Relaxed structures: Bi2S3

Biaxial strain was applied to Bi2S3 in the (001) plane. Positive strain is tensile. The atoms and the rest of the lattice relaxed, so that the only stress is the imposed one.

Bi2S3 (Pccn), +0.8% biaxial strain in the (001) plane, relaxed in r2SCAN (VASP):
{"group": "Pccn", "cell": {"a": 5.664, "b": 15.881, "c": 6.609}, "sites": [["Bi", "8e", 0.0578, 0.1244, 0.8409], ["S", "4c", 0.25, 0.25, 0.0473], ["S", "8e", 0.0386, 0.0665, 0.2267]]}

Bi2S3 (Pccn), +0.8% biaxial strain in the (001) plane, relaxed in PBEsol (VASP):
{"group": "Pccn", "cell": {"a": 5.498, "b": 15.485, "c": 6.466}, "sites": [["Bi", "8e", 0.051, 0.1214, 0.8333], ["S", "4c", 0.25, 0.25, 0.0529], ["S", "8e", 0.0148, 0.0669, 0.2387]]}

Bi2S3 (Pccn), +1.6% biaxial strain in the (001) plane, relaxed in r2SCAN (VASP):
{"group": "Pccn", "cell": {"a": 5.709, "b": 16.008, "c": 6.605}, "sites": [["Bi", "8e", 0.0597, 0.125, 0.8421], ["S", "4c", 0.25, 0.25, 0.0467], ["S", "8e", 0.0429, 0.0664, 0.2254]]}

Bi2S3 (Pccn), +1.6% biaxial strain in the (001) plane, relaxed in PBEsol (VASP):
{"group": "Pccn", "cell": {"a": 5.542, "b": 15.608, "c": 6.448}, "sites": [["Bi", "8e", 0.053, 0.1218, 0.8338], ["S", "4c", 0.25, 0.25, 0.052], ["S", "8e", 0.0188, 0.0665, 0.2382]]}

Bi2S3 (Pccn), +2.4% biaxial strain in the (001) plane, relaxed in r2SCAN (VASP):
{"group": "Pccn", "cell": {"a": 5.754, "b": 16.134, "c": 6.606}, "sites": [["Bi", "8e", 0.0615, 0.1256, 0.8426], ["S", "4c", 0.25, 0.25, 0.0454], ["S", "8e", 0.0473, 0.0663, 0.2233]]}

Bi2S3 (Pccn), +2.4% biaxial strain in the (001) plane, relaxed in PBEsol (VASP):
{"group": "Pccn", "cell": {"a": 5.586, "b": 15.731, "c": 6.436}, "sites": [["Bi", "8e", 0.0551, 0.1222, 0.8343], ["S", "4c", 0.25, 0.25, 0.051], ["S", "8e", 0.0229, 0.0663, 0.2371]]}

Bi2S3 (Pccn), +2.4% biaxial strain in the (001) plane, other dimensions held, relaxed in r2SCAN (VASP):
{"group": "Pccn", "cell": {"a": 5.754, "b": 16.134, "c": 6.615}, "sites": [["Bi", "8e", 0.0617, 0.1256, 0.8433], ["S", "4c", 0.25, 0.25, 0.0458], ["S", "8e", 0.0474, 0.0663, 0.2233]]}

Bi2S3 (Pccn), +2.4% biaxial strain in the (001) plane, other dimensions held, relaxed in PBEsol (VASP):
{"group": "Pccn", "cell": {"a": 5.586, "b": 15.731, "c": 6.494}, "sites": [["Bi", "8e", 0.0561, 0.1223, 0.8359], ["S", "4c", 0.25, 0.25, 0.0514], ["S", "8e", 0.0235, 0.0663, 0.2344]]}
